Relaxed structures: ZnPS3

Sheets with different numbers of (001) layers were taken from layered ZnPS3, stacked as in the bulk. Indices refer to the conventional cell of the ordered crystal (C2/m). Each sheet stands free in vacuum, and its atoms and in-plane lattice relaxed.

ZnPS3 (C2/m), relaxed in r2SCAN+D3(BJ) (VASP):
{"group": "C2/m", "cell": {"a": 5.932, "b": 10.272, "c": 6.716, "beta": 106.97}, "sites": [["P", "4i", 0.0566, 0, 0.1703], ["S", "4i", 0.2488, 0, 0.7529], ["S", "8j", 0.2472, 0.1652, 0.2487], ["Zn", "4g", 0, 0.3324, 0]]}

A sheet of ZnPS3 (C2/m), 1 layer, relaxed in r2SCAN+D3(BJ) (VASP):
10
Lattice="5.9368 -0.0011 0 -2.9675 5.1419 0 0 0 16.2381" pbc="T T F"
S 3.978 -0.001 6.521
S 0.98 1.696 6.521
S -1.989 3.446 6.521
P 0 0 7.026
Zn 2.969 1.713 8.119
Zn 0.001 3.428 8.119
P 0 0 9.213
S 1.959 0 9.718
S -0.979 1.696 9.718
S 1.99 3.445 9.718

A sheet of ZnPS3 (C2/m), 1 layer, relaxed in rev-vdW-DF2 (VASP):
10
Lattice="5.9642 -0.0011 0 -2.9812 5.1657 0 0 0 16.2381" pbc="T T F"
S 3.986 -0.001 6.503
S 0.989 1.713 6.503
S -1.992 3.452 6.503
P 0 0 7.015
Zn 2.982 1.721 8.119
Zn 0.001 3.443 8.119
P 0 0 9.224
S 1.978 0 9.735
S -0.989 1.713 9.735
S 1.994 3.452 9.735

A sheet of ZnPS3 (C2/m), 2 layers, relaxed in r2SCAN+D3(BJ) (VASP):
20
Lattice="5.9324 -0.0008 0 -2.965 5.1383 0 0 0 22.6609" pbc="T T F"
S 0.968 1.676 6.498
S 3.934 3.423 6.499
S 0.999 5.118 6.499
P 2.957 5.119 7.006
Zn 2.957 1.689 8.097
Zn -0.014 3.405 8.097
P 2.959 5.123 9.195
S 4.943 1.68 9.696
S 1.978 3.424 9.692
S -1.015 5.121 9.696
S 0.005 0.009 12.969
S 2.972 1.752 12.965
S 0.033 3.45 12.965
P 1.991 3.448 13.466
Zn 1.997 0.028 14.564
Zn -0.974 1.744 14.564
P 1.994 3.451 15.655
S 3.981 0.009 16.162
S 1.015 1.757 16.162
S -1.981 3.453 16.162

A sheet of ZnPS3 (C2/m), 2 layers, relaxed in rev-vdW-DF2 (VASP):
20
Lattice="5.9631 -0.0005 0 -2.9802 5.165 0 0 0 22.6609" pbc="T T F"
S 3.989 0.004 6.49
S 0.992 1.718 6.493
S -1.99 3.457 6.49
P 0.003 0.005 7.005
Zn 2.987 1.719 8.105
Zn -0.003 3.446 8.105
P 0.003 0.005 9.217
S 1.983 0.002 9.726
S -0.989 1.718 9.726
S 1.994 3.452 9.716
S 2.982 1.733 12.935
S 0.011 3.449 12.935
S 2.983 5.164 12.945
P 1.99 3.446 13.444
Zn 1.997 0.005 14.556
Zn -0.993 1.732 14.556
P 1.991 3.446 15.656
S 1.001 1.733 16.168
S 3.968 3.446 16.171
S 1.003 5.159 16.171
